Monoclinic Ga2Al2B2AsP5 from first principles

Ga2Al2B2AsP5 was derived from InAlBP3 (Imm2; itself made from InGaAlSb3 by substitution) by replacing In by Ga, then replacing 16.7% of the P by As in an ordered pattern.

Method
The geometry is from HSE06 (VASP, 520 eV cutoff) under symmetry constraints. Values from r2SCAN (VASP) and the machine-learned potential PET-OMAD-S follow a separate relaxation.

Computing times, on virtual CPUs of a shared AMD EPYC server
Method | k-points | One run
HSE06 (VASP) | 3×3×3 | 4.4 min on 16 CPUs
r2SCAN (VASP) | 5×5×5 | 3.5 min on 4 CPUs
TPSSh (VASP) | 3×3×3 | 3.3 min on 12 CPUs
PET-OMAD-S | n/a | under 1 s on 1 CPU
One run is the wall time to compute the 12-atom cell from scratch, at fixed geometry with those k-points, plus any analysis of its bands, orbitals and charges, which differs between methods. Semilocal runs correct the energies, forces and stresses of HSE06 (VASP) for a coarse k-mesh, and a single run's time leaves them out.

The formation energy's elemental references include orthorhombic P. The HSE06 k-mesh is coarse, which can put its gap about 0.05 eV off.

Structure
{"space_group": "C2 (No. 5)", "abc_angstrom": [5.122, 16.039, 5.122], "angles": [90, 90.26, 90], "sites": [["B", "4c", 0.25, 0.2494, 0.2527], ["Al", "4c", 0.2555, 0.908, 0.2439], ["As", "2b", 0, 0.0001, 0.5], ["P", "2a", 0, 0.5006, 0], ["P", "2b", 0, 0.6829, 0.5], ["P", "2a", 0, 0.1834, 0], ["P", "2b", 0, 0.3163, 0.5], ["P", "2a", 0, 0.8157, 0], ["Ga", "4c", 0.2451, 0.5931, 0.2447]]}

Properties
Band gap (eV): HSE06 gives 1.40, r2SCAN gives 0.96
Formation energy (eV/atom): HSE06 gives −0.316, r2SCAN gives −0.331, PET-OMAD-S gives −0.238
Volume per atom (Å³): HSE06 gives 17.53, r2SCAN gives 17.61, PET-OMAD-S gives 17.40
Bulk modulus (GPa): PET-OMAD-S gives 99

In HSE06 the gap is indirect; the valence edge is mainly P p. PBEsol in the program VASP disagrees on the band gap, giving 0.54 eV.

Stability
At 0 K, PET-OMAD-S finds no imaginary vibration in a supercell of 48 atoms. Its HSE06 energy of mixing from GaAlBP3 and GaAlBAs3 in the Imm2 structure is +11 meV/atom.